Relaxed structures: CuBS2

In CuBS2, one B atom in 10 was replaced by Li, As or Se. All runs used one cell of 40 atoms, in which the atoms and the lattice relaxed.

CuBS2 (I-42d), relaxed in vdW-DF3-opt1 (Quantum ESPRESSO):
{"group": "I-42d", "cell": {"a": 4.962, "c": 9.031}, "sites": [["B", "4b", 0, 0, 0.5], ["Cu", "4a", 0, 0, 0], ["S", "8d", 0.198, 0.75, 0.625]]}

Li substituting for B in CuBS2 (I-42d), 1 in 10, relaxed in r2SCAN (our DFT code):
{"group": "I-4", "cell": {"a": 11.179, "c": 9.249}, "sites": [["B", "2a", 0, 0, 0], ["B", "8g", 0.1031, 0.8029, 0.748], ["B", "8g", 0.1092, 0.2959, 0.5106], ["Cu", "2b", 0, 0, 0.5], ["Cu", "2d", 0, 0.5, 0.75], ["Cu", "8g", 0.095, 0.7985, 0.2407], ["Cu", "8g", 0.0998, 0.2997, 0.9922], ["Li", "2c", 0, 0.5, 0.25], ["S", "8g", 0.0267, 0.1372, 0.8727], ["S", "8g", 0.0369, 0.6745, 0.6297], ["S", "8g", 0.0687, 0.64, 0.0997], ["S", "8g", 0.0701, 0.161, 0.3779], ["S", "8g", 0.2385, 0.7459, 0.8659]]}

Li substituting for B in CuBS2 (I-42d), 1 in 10, relaxed in PBEsol (our DFT code):
{"group": "I-4", "cell": {"a": 11.069, "c": 9.219}, "sites": [["B", "2a", 0, 0, 0], ["B", "8g", 0.1033, 0.8029, 0.7483], ["B", "8g", 0.1087, 0.2952, 0.5111], ["Cu", "2b", 0, 0, 0.5], ["Cu", "2d", 0, 0.5, 0.75], ["Cu", "8g", 0.0949, 0.7985, 0.2405], ["Cu", "8g", 0.1004, 0.2995, 0.9911], ["Li", "2c", 0, 0.5, 0.25], ["S", "8g", 0.0273, 0.1375, 0.8725], ["S", "8g", 0.0372, 0.6739, 0.6298], ["S", "8g", 0.0681, 0.6402, 0.0993], ["S", "8g", 0.0692, 0.1609, 0.3778], ["S", "8g", 0.2393, 0.7464, 0.8662]]}

Li substituting for B in CuBS2 (I-42d), 1 in 10, relaxed in r2SCAN+D3(BJ) (our DFT code):
{"group": "I-4", "cell": {"a": 11.123, "c": 9.196}, "sites": [["B", "2a", 0, 0, 0], ["B", "8g", 0.1031, 0.8029, 0.7481], ["B", "8g", 0.1089, 0.2957, 0.5106], ["Cu", "2b", 0, 0, 0.5], ["Cu", "2d", 0, 0.5, 0.75], ["Cu", "8g", 0.0948, 0.7986, 0.2408], ["Cu", "8g", 0.1, 0.2998, 0.992], ["Li", "2c", 0, 0.5, 0.25], ["S", "8g", 0.0269, 0.1373, 0.8727], ["S", "8g", 0.037, 0.6743, 0.6297], ["S", "8g", 0.0685, 0.6397, 0.1001], ["S", "8g", 0.0699, 0.161, 0.3779], ["S", "8g", 0.2386, 0.746, 0.866]]}

As substituting for B in CuBS2 (I-42d), 1 in 10, relaxed in r2SCAN (our DFT code):
{"group": "I-4", "cell": {"a": 11.221, "c": 9.338}, "sites": [["As", "2c", 0, 0.5, 0.25], ["B", "2a", 0, 0, 0], ["B", "8g", 0.1028, 0.8034, 0.748], ["B", "8g", 0.1094, 0.2915, 0.5155], ["Cu", "2b", 0, 0, 0.5], ["Cu", "2d", 0, 0.5, 0.75], ["Cu", "8g", 0.0936, 0.8023, 0.2438], ["Cu", "8g", 0.1048, 0.3, 0.9882], ["S", "8g", 0.0254, 0.1366, 0.8725], ["S", "8g", 0.0359, 0.6753, 0.631], ["S", "8g", 0.0708, 0.6518, 0.0883], ["S", "8g", 0.0709, 0.161, 0.3791], ["S", "8g", 0.2398, 0.7464, 0.8637]]}

As substituting for B in CuBS2 (I-42d), 1 in 10, relaxed in PBEsol (our DFT code):
{"group": "I-4", "cell": {"a": 11.111, "c": 9.311}, "sites": [["As", "2c", 0, 0.5, 0.25], ["B", "2a", 0, 0, 0], ["B", "8g", 0.103, 0.8033, 0.7484], ["B", "8g", 0.109, 0.291, 0.5156], ["Cu", "2b", 0, 0, 0.5], ["Cu", "2d", 0, 0.5, 0.75], ["Cu", "8g", 0.0937, 0.8021, 0.2438], ["Cu", "8g", 0.1052, 0.2999, 0.9872], ["S", "8g", 0.0261, 0.1369, 0.8724], ["S", "8g", 0.0362, 0.6746, 0.6312], ["S", "8g", 0.0702, 0.1608, 0.379], ["S", "8g", 0.0702, 0.6526, 0.0877], ["S", "8g", 0.2405, 0.747, 0.8641]]}

As substituting for B in CuBS2 (I-42d), 1 in 10, relaxed in vdW-DF3-opt1 (Quantum ESPRESSO):
{"group": "I-4", "cell": {"a": 11.162, "c": 9.326}, "sites": [["As", "2c", 0, 0.5, 0.25], ["B", "2a", 0, 0, 0], ["B", "8g", 0.1029, 0.8034, 0.7483], ["B", "8g", 0.1092, 0.291, 0.5159], ["Cu", "2b", 0, 0, 0.5], ["Cu", "2d", 0, 0.5, 0.75], ["Cu", "8g", 0.0933, 0.802, 0.2438], ["Cu", "8g", 0.1055, 0.2999, 0.9871], ["S", "8g", 0.0258, 0.1367, 0.8724], ["S", "8g", 0.036, 0.6749, 0.6314], ["S", "8g", 0.0705, 0.1609, 0.3791], ["S", "8g", 0.0705, 0.6526, 0.0871], ["S", "8g", 0.2405, 0.7469, 0.8637]]}

As substituting for B in CuBS2 (I-42d), 1 in 10, relaxed in r2SCAN+D3(BJ) (our DFT code):
{"group": "I-4", "cell": {"a": 11.163, "c": 9.293}, "sites": [["As", "2c", 0, 0.5, 0.25], ["B", "2a", 0, 0, 0], ["B", "8g", 0.1029, 0.8034, 0.7481], ["B", "8g", 0.1092, 0.2913, 0.5157], ["Cu", "2b", 0, 0, 0.5], ["Cu", "2d", 0, 0.5, 0.75], ["Cu", "8g", 0.0933, 0.8021, 0.2439], ["Cu", "8g", 0.105, 0.2999, 0.9877], ["S", "8g", 0.0256, 0.1366, 0.8724], ["S", "8g", 0.036, 0.6752, 0.6312], ["S", "8g", 0.0706, 0.6518, 0.0879], ["S", "8g", 0.0707, 0.161, 0.3791], ["S", "8g", 0.2401, 0.7466, 0.8636]]}
